Relaxed structures: InAlO3

One point defect at a time was put into InAlO3: O vacancy (next to 2 Al and 2 In); In vacancy. The perfect cell has 40 atoms. Its lattice was held, and the atoms relaxed.

A neutral O vacancy (next to 2 Al and 2 In) in InAlO3 (R32), 40-atom cell, relaxed in PBEsol (VASP):
{"group": "C2", "cell": {"a": 10.876, "b": 10.384, "c": 7.519, "beta": 93.67}, "sites": [["Al", "4c", 0.1034, 0.4995, 0.3989], ["Al", "4c", 0.1119, 0.9897, 0.3867], ["Al", "4c", 0.1472, 0.2528, 0.101], ["Al", "4c", 0.1502, 0.7488, 0.108], ["In", "4c", 0.1065, 0.5019, 0.8889], ["In", "4c", 0.109, 0.9989, 0.8937], ["In", "4c", 0.1128, 0.234, 0.5977], ["In", "4c", 0.1469, 0.7532, 0.6033], ["O", "2a", 0, 0.3323, 0], ["O", "2a", 0, 0.8336, 0], ["O", "2b", 0, 0.6387, 0.5], ["O", "4c", 0.0657, 0.9449, 0.629], ["O", "4c", 0.0687, 0.4327, 0.6337], ["O", "4c", 0.0839, 0.0865, 0.1738], ["O", "4c", 0.0857, 0.5841, 0.1692], ["O", "4c", 0.1667, 0.8303, 0.3317], ["O", "4c", 0.1678, 0.3376, 0.3272], ["O", "4c", 0.1794, 0.1832, 0.86], ["O", "4c", 0.1829, 0.6853, 0.8659], ["O", "4c", 0.2479, 0.0805, 0.4943], ["O", "4c", 0.2495, 0.3862, 0.9945]]}

A neutral In vacancy in InAlO3 (R32), 40-atom cell, spin-polarized, relaxed in PBEsol (VASP):
{"group": "R3", "cell": {"a": 10.384, "c": 13.612}, "sites": [["Al", "3a", 0, 0, 0.105], ["Al", "3a", 0, 0, 0.8975], ["Al", "9b", 0.0023, 0.5028, 0.896], ["Al", "9b", 0.0029, 0.5065, 0.1046], ["In", "3a", 0, 0, 0.5734], ["In", "9b", 0.0047, 0.4988, 0.393], ["In", "9b", 0.1679, 0.8314, 0.944], ["O", "9b", 0.0004, 0.8365, 0.1695], ["O", "9b", 0.0018, 0.3373, 0.1659], ["O", "9b", 0.029, 0.6949, 0.3365], ["O", "9b", 0.0394, 0.2163, 0.3338], ["O", "9b", 0.1358, 0.0003, 0.0017], ["O", "9b", 0.1521, 0.6682, 0.1688], ["O", "9b", 0.1654, 0.1652, 0.8345], ["O", "9b", 0.1735, 0.474, 0.3289]]}
